Computed properties of Ti2AsPCl2 (Pm)

This crystal was derived from TiPCl (P3m1; itself made from PtSe2 by substitution) by making a 1 + 1 superlattice of P and As (10-10) planes.

We optimised the atoms and lattice with plane-wave PBE+D3(BJ) in GPAW, keeping the symmetry. We then ran G0W0@PBE (VASP) and PBE+U (Quantum ESPRESSO; U = 3 eV on Ti 3d with atomic projectors) on the result.

Computing times, on virtual CPUs of a shared server
Method | k-points | One run
PBE+D3(BJ) (GPAW) | 7×5×4 | 84 s on 2 CPUs
PBE+U (Quantum ESPRESSO) | 7×5×4 | not given
SCAN (VASP) | 7×5×4 | not given
HSE06 (VASP) | 4×3×3 | not given
G0W0@PBE (VASP) | 4×2×2 | not given
One run is the wall time to compute the 6-atom cell from scratch, at fixed geometry with those k-points, plus any analysis of its bands, orbitals and charges, which differs between methods.

The G0W0@PBE gap is rough, as its k-mesh is coarse. The formation energy's elemental references include orthorhombic P. In PBE+U, the valence edge lies off the points of symmetry and was only roughly located, which at times puts the hole mass 10% or more off.

Property | Method and value
Band gap (eV) | PBE+D3(BJ) gives 0.64, G0W0@PBE gives 0.94, PBE+U gives 0.96
Formation energy (eV/atom) | PBE+D3(BJ) gives −0.963
Volume per atom (Å³) | PBE+D3(BJ) gives 19.82
Bulk modulus (GPa) | PBE+D3(BJ) gives 37
Harmonic-mean hole mass (m_e) | PBE+U gives 0.88
Shear modulus (GPa) | PBE+D3(BJ) gives 26

In PBE+D3(BJ) the gap is nearly direct in this ordered cell; the valence edge is mainly Ti d and As p; the conduction edge is mainly Ti d. The hybrid HSE06 in the program VASP disagrees on the band gap, giving 1.34 eV.

At 0 K, PBE+D3(BJ) finds no imaginary vibration at the zone centre.

The crystal is monoclinic (Pm). Its primitive cell in fractional coordinates:
a, b, c = 3.431, 5.837, 5.939 Å; α, β, γ = 89.92°, 90°, 90°
As 0 0.7381 0.3344
P 0.5 0.7594 0.8329
Cl 0 0.2659 0.9999
Cl 0.5 0.2613 0.4995
Ti 0.5 0.9887 0.1626
Ti 0 0.9867 0.6707